Orthorhombic NaPF4 from first principles

This crystal was derived from NaBF4 (Cmcm) by replacing B by P.

Structure relaxed by PBEsol in the program VASP. Also run on that structure: the hybrid HSE06@PBE (GPAW). Relaxed separately: the machine-learned potential SevenNet-0+D3(BJ) and r2SCAN (GPAW).

Computing times, on virtual CPUs of a shared server
Method | k-points | One run
PBEsol (VASP) | 5×5×4 | not given
r2SCAN (GPAW) | 5×5×4 | 4.3 min on 6 CPUs
HSE06@PBE (GPAW) | 3×3×2 | 2.1 min on 2 CPUs
SevenNet-0+D3(BJ) | n/a | under 1 s on 1 CPU
One run is the wall time to compute the 12-atom cell from scratch, at fixed geometry with those k-points, plus any analysis of its bands, orbitals and charges, which differs between methods.

An atom moved by 1.0 Å as the cell relaxed, so its bonds may not be those that it was built with. The HSE06@PBE k-mesh misses a band edge, which was reached by a step of 0.12 eV along the PBEsol bands. The formation energy's elemental references include orthorhombic P.

The crystal is orthorhombic, Cmcm (No. 63), with a = 7.877 Å, b = 6.597 Å, c = 7.157 Å. Its sites are P 4c (0, 0.131, 3/4); F 8f (0, 0.701, 0.080), 8g (0.280, 0.345, 1/4); Na 4c (0, 0.350, 1/4). Na has 6 F at 2.20 to 2.61 Å; P has 4 F at 1.64 to 1.74 Å.

Property | Method and value
Band gap (eV) | PBEsol gives 3.75, HSE06@PBE gives 5.22, r2SCAN gives 4.11
Formation energy (eV/atom) | PBEsol gives −2.431, SevenNet-0+D3(BJ) gives −2.329, r2SCAN gives −2.524
Volume per atom (Å³) | PBEsol gives 15.50, SevenNet-0+D3(BJ) gives 15.30, r2SCAN gives 15.13
Harmonic-mean electron mass (m_e) | PBEsol gives 1.454, r2SCAN gives 1.389
Harmonic-mean hole mass (m_e) | PBEsol gives 2.52, r2SCAN gives 2.29

In PBEsol the gap is direct; the valence edge is mainly F p and P s; the conduction edge is mainly P p and F p.

At 0 K, SevenNet-0+D3(BJ) finds it unstable, with imaginary vibration at the zone centre (down to 59i cm⁻¹).